Crystal record: PtAgCu2 (I-4m2)

The starting structure is that of Cu (Fm-3m), with 1/4 of the Cu replaced by Ag and 1/4 of the Cu replaced by Pt in one ordered arrangement.

How was it computed?
The DFT code relaxed the cell in PBEsol, with the DFT code's soft PAW datasets, plane waves to 420 eV, Gaussian smearing of 0.1 eV. A copy was also relaxed with the machine-learned potential MACE-MPA-0.

Computing times, on virtual CPUs of a shared Intel Xeon (Granite Rapids) server
Method | k-points | One run
PBEsol | 14×14×14 | 2.7 min on 1 CPU
r2SCAN | 14×14×14 | 3 min on 1 CPU
MACE-MPA-0 | n/a | under 1 s on 1 CPU
One run is the wall time to compute the 4-atom cell from scratch, at fixed geometry with those k-points, plus any analysis of its bands, orbitals and charges, which differs between methods.

The plasma energy is the unscreened one, from the bands' slopes on the Fermi surface, which was sampled on a fine grid of its own, and not on the k-mesh. It is not the plasmon's energy, which is shifted by transitions between bands. Among metals that have been measured, Drude fits to optical data mostly come within 10% of such values for simple and noble metals. They are up to about 40% lower for transition metals and their compounds, and lower still for strongly correlated ones. The mean over directions is a root mean square. Spin-orbit coupling can matter with Pt: in tests on metals with 5d elements, it lowered the plasma energy by 5% typically and 17% at most. The resistivity is only the part that phonons cause in a perfect, ordered crystal, by the Boltzmann equation with harmonic phonons and no thermal expansion. In tests, half of 39 compounds measured 1.2 to 2 times PBEsol's, in part from their defects. A third measured more, carbides often several times as much, and a few somewhat less. Spin-orbit coupling is left out, and can matter with Pt: in tests with Ta, W, Re, Ir and Pt, leaving it out put the resistivity 4 to 36% low. The mean over directions is the inverse of the mean conductivity, and is near a polycrystal's value.

What does the calculation predict?
Formation energy (eV/atom): PBEsol gives 0.005, MACE-MPA-0 gives −0.011
Volume per atom (Å³): PBEsol gives 13.68, MACE-MPA-0 gives 14.46
Resistivity from phonons at 300 K (mean over directions), in μΩ cm: PBEsol gives 3.38
Drude plasma energy (mean over directions), in eV: PBEsol gives 6.57

It has no band gap in PBEsol.

What is known of its stability?
At 0 K, PBEsol finds no imaginary vibration in a supercell of 108 atoms.

Where are the atoms?
The crystal is tetragonal (I-4m2). Its primitive cell in extended XYZ format, in Å:
4
Lattice="-1.8789 1.8789 3.8744 1.8789 -1.8789 3.8744 1.8789 1.8789 -3.8744" pbc="T T T"
Cu 0 0 3.874
Cu 0 1.879 1.937
Ag 1.879 0 1.937
Pt 0 0 0